Relaxed structures: MgScIrPt

In MgScIrPt, one Mg atom in 8 was replaced by Zn or Cd. All runs used one cell of 32 atoms, in which the atoms and the lattice relaxed.

MgScIrPt (P4mm), relaxed in HSE06:
{"group": "P4mm", "cell": {"a": 3.226, "c": 6.148}, "sites": [["Ir", "1b", 0.5, 0.5, 0.2471], ["Mg", "1a", 0, 0, 0.49], ["Pt", "1b", 0.5, 0.5, 0.7384], ["Sc", "1a", 0, 0, 0.0004]]}

MgScIrPt (P4mm), relaxed in HISS:
{"group": "P4mm", "cell": {"a": 3.216, "c": 6.143}, "sites": [["Ir", "1b", 0.5, 0.5, 0.2477], ["Mg", "1a", 0, 0, 0.4894], ["Pt", "1b", 0.5, 0.5, 0.7384], ["Sc", "1a", 0, 0, 0.0004]]}

Zn substituting for Mg in MgScIrPt (P4mm), 1 in 8, relaxed in r2SCAN:
{"group": "I4mm", "cell": {"a": 9.127, "c": 12.264}, "sites": [["Ir", "8d", 0, 0.2482, 0.1252], ["Ir", "8d", 0, 0.2498, 0.6232], ["Mg", "2a", 0, 0, 0.7455], ["Mg", "4b", 0, 0.5, 0.2457], ["Mg", "8c", 0.2492, 0.2492, 0.7457], ["Pt", "8d", 0, 0.2472, 0.3674], ["Pt", "8d", 0, 0.2496, 0.8695], ["Sc", "2a", 0, 0, 0.0023], ["Sc", "2a", 0, 0, 0.4977], ["Sc", "4b", 0, 0.5, 0.4995], ["Sc", "8c", 0.2499, 0.2499, 0], ["Zn", "2a", 0, 0, 0.2433]]}

Zn substituting for Mg in MgScIrPt (P4mm), 1 in 8, relaxed in PBEsol:
{"group": "I4mm", "cell": {"a": 9.085, "c": 12.182}, "sites": [["Ir", "8d", 0, 0.248, 0.1246], ["Ir", "8d", 0, 0.2498, 0.6224], ["Mg", "2a", 0, 0, 0.7456], ["Mg", "4b", 0, 0.5, 0.2459], ["Mg", "8c", 0.2492, 0.2492, 0.7458], ["Pt", "8d", 0, 0.2469, 0.3679], ["Pt", "8d", 0, 0.2497, 0.8702], ["Sc", "2a", 0, 0, 0.0023], ["Sc", "2a", 0, 0, 0.4978], ["Sc", "4b", 0, 0.5, 0.4995], ["Sc", "8c", 0.2499, 0.2499, 0], ["Zn", "2a", 0, 0, 0.2436]]}

Zn substituting for Mg in MgScIrPt (P4mm), 1 in 8, relaxed in HSE06:
{"group": "I4mm", "cell": {"a": 9.117, "c": 12.255}, "sites": [["Ir", "8d", 0, 0.2486, 0.125], ["Ir", "8d", 0, 0.2498, 0.6235], ["Mg", "2a", 0, 0, 0.745], ["Mg", "4b", 0, 0.5, 0.2453], ["Mg", "8c", 0.2495, 0.2495, 0.7452], ["Pt", "8d", 0, 0.2477, 0.3679], ["Pt", "8d", 0, 0.2497, 0.8695], ["Sc", "2a", 0, 0, 0.0022], ["Sc", "2a", 0, 0, 0.4982], ["Sc", "4b", 0, 0.5, 0.4997], ["Sc", "8c", 0.25, 0.25, 0.0001], ["Zn", "2a", 0, 0, 0.2431]]}

Cd substituting for Mg in MgScIrPt (P4mm), 1 in 8, relaxed in r2SCAN:
{"group": "I4mm", "cell": {"a": 9.166, "c": 12.317}, "sites": [["Cd", "2a", 0, 0, 0.2474], ["Ir", "8d", 0, 0.2492, 0.6231], ["Ir", "8d", 0, 0.2534, 0.1223], ["Mg", "2a", 0, 0, 0.7453], ["Mg", "4b", 0, 0.5, 0.2452], ["Mg", "8c", 0.2497, 0.2497, 0.7454], ["Pt", "8d", 0, 0.2489, 0.8689], ["Pt", "8d", 0, 0.2549, 0.3707], ["Sc", "2a", 0, 0, 0.0012], ["Sc", "2a", 0, 0, 0.4987], ["Sc", "4b", 0, 0.5, 0.4997], ["Sc", "8c", 0.25, 0.25, 0.4999]]}

Cd substituting for Mg in MgScIrPt (P4mm), 1 in 8, relaxed in PBEsol:
{"group": "I4mm", "cell": {"a": 9.122, "c": 12.234}, "sites": [["Cd", "2a", 0, 0, 0.2473], ["Ir", "8d", 0, 0.2493, 0.6224], ["Ir", "8d", 0, 0.253, 0.1217], ["Mg", "2a", 0, 0, 0.7454], ["Mg", "4b", 0, 0.5, 0.2454], ["Mg", "8c", 0.2498, 0.2498, 0.7456], ["Pt", "8d", 0, 0.249, 0.8696], ["Pt", "8d", 0, 0.2544, 0.3711], ["Sc", "2a", 0, 0, 0.0013], ["Sc", "2a", 0, 0, 0.4985], ["Sc", "4b", 0, 0.5, 0.4997], ["Sc", "8c", 0.25, 0.25, 0.4999]]}

Cd substituting for Mg in MgScIrPt (P4mm), 1 in 8, relaxed in HSE06:
{"group": "I4mm", "cell": {"a": 9.155, "c": 12.305}, "sites": [["Cd", "2a", 0, 0, 0.2473], ["Ir", "8d", 0, 0.2493, 0.6233], ["Ir", "8d", 0, 0.2533, 0.1223], ["Mg", "2a", 0, 0, 0.7448], ["Mg", "4b", 0, 0.5, 0.2448], ["Mg", "8c", 0.2498, 0.2498, 0.7449], ["Pt", "8d", 0, 0.249, 0.869], ["Pt", "8d", 0, 0.2548, 0.3709], ["Sc", "2a", 0, 0, 0.0012], ["Sc", "2a", 0, 0, 0.499], ["Sc", "4b", 0, 0.5, 0.4999], ["Sc", "8c", 0.25, 0.25, 0.5]]}

Cd substituting for Mg in MgScIrPt (P4mm), 1 in 8, relaxed in HISS:
{"group": "I4mm", "cell": {"a": 9.125, "c": 12.294}, "sites": [["Cd", "2a", 0, 0, 0.2473], ["Ir", "8d", 0, 0.2494, 0.6236], ["Ir", "8d", 0, 0.2531, 0.1227], ["Mg", "2a", 0, 0, 0.7445], ["Mg", "4b", 0, 0.5, 0.2445], ["Mg", "8c", 0.2498, 0.2498, 0.7446], ["Pt", "8d", 0, 0.249, 0.869], ["Pt", "8d", 0, 0.2548, 0.3709], ["Sc", "2a", 0, 0, 0.0012], ["Sc", "2a", 0, 0, 0.499], ["Sc", "4b", 0, 0.5, 0.4999], ["Sc", "8c", 0.25, 0.25, 0.5]]}
